Crystal record: InGa5N4As2 (Cm)

The starting structure is that of GaN (P6_3mc), with 1/3 of the N replaced by As and 1/6 of the Ga replaced by In in one ordered arrangement.

Method
PBEsol: plane-wave DFT (VASP), gave the structure
MACE-MPA-0: machine-learned potential, relaxed for itself

Computing times, on virtual CPUs of a shared server
Method | k-points | One run
PBEsol (VASP) | 9×9×4 | 2.8 min on 8 CPUs
MACE-MPA-0 | n/a | under 1 s on 1 CPU
One run is the wall time to compute the 12-atom cell from scratch, at fixed geometry with those k-points, plus any analysis of its bands, orbitals and charges, which differs between methods.

The density of states is a broadened average over interpolated bands, and can be 20% or more from the value at the Fermi level itself. The orbitals' densities at the program's own Fermi level add up to more than the PBEsol density of states. Two such values in three are over 10% too low, and some by half.

Structure
The crystal is monoclinic (Cm). Its primitive cell in POSCAR format:
InGa5N4As2
1.0
-3.4968 0 0
1.7484 -1.7701 6.2555
0 8.3513 0.0004
N Ga As In
4 5 2 1
Direct
0.1611 0.3222 0.1988
0.7492 0.4983 0.8683
0.809 0.618 0.5174
0.107 0.214 0.5636
0.2241 0.4482 0.4429
0.6204 0.2407 0.6862
0.5833 0.1665 0.1433
0.9467 0.8934 0.444
0.8636 0.7272 0.7616
0.4347 0.8694 0.2544
0.4901 0.9802 0.8451
0.2609 0.5217 0.0244

Properties
Method | Formation energy (eV/atom) | Volume per atom (Å³) | Bulk modulus (GPa) | Density of states within 0.4 eV of E_F (states/eV per atom)
PBEsol | −0.228 | 15.22 | n/a | 0.05
MACE-MPA-0 | −0.165 | 15.83 | 78 | n/a

It has no band gap in PBEsol.

Stability
At 0 K, MACE-MPA-0 finds no imaginary vibration in a supercell of 24 atoms.